Monoclinic LaGa2AlSb4 from first principles

This crystal was derived from InGa2AlAs4 (C2/m; itself made from AlAs by substitution) by replacing As by Sb, then replacing In by La.

The geometry is from r2SCAN (500 eV cutoff) under symmetry constraints. Values from the hybrid HSE06, PBEsol and the machine-learned potential MACE-MPA-0 follow a separate relaxation.

Computing times, on virtual CPUs of a shared AMD EPYC server
Method | k-points | One run
r2SCAN | 10×6×10 | 77 s on 2 CPUs
PBEsol | 10×6×10 | 1.8 min on 1 CPU
HSE06 | 8×5×8 | 86 s on 8 CPUs
MACE-MPA-0 | n/a | under 1 s on 1 CPU
One run is the wall time to compute the 8-atom cell from scratch, at fixed geometry with those k-points, plus any analysis of its bands, orbitals and charges, which differs between methods.

A machine-learned potential finds that this structure, once disturbed, distorts and gains at least 94 meV per atom. HSE06 tends to make a metal's bands too wide and its moments too large, so a GGA is often nearer to measurement. The density of states is a broadened average over interpolated bands, and can be 20% or more from the value at the Fermi level itself.

The crystal is monoclinic (C2/m). Its primitive cell in POSCAR format:
LaGa2AlSb4
1.0
0 4.3794 0
-3.2737 0 6
7.8476 -2.1897 0.4006
Al Ga Sb La
1 2 4 1
Direct
0 0 0
0.736 0.7371 0.472
0.264 0.2629 0.528
0.6403 0.011 0.2806
0.8642 0.5606 0.7285
0.1358 0.4394 0.2715
0.3597 0.989 0.7194
0.5 0.5 0

At 0 K, r2SCAN finds it unstable, with imaginary vibration at the zone centre (down to 90i cm⁻¹).

Property | r2SCAN | HSE06 | PBEsol | MACE-MPA-0
Formation energy (eV/atom) | −0.218 | −0.230 | −0.203 | −0.197
Volume per atom (Å³) | 26.49 | 26.24 | 25.31 | 26.44
Density of states at E_F (states/eV per atom) | 0.41 | 0.34 | 0.53 | n/a
Highest phonon at Γ (cm⁻¹) | 244 | n/a | 193 | 188

It has no band gap in r2SCAN. It has none in HSE06 either.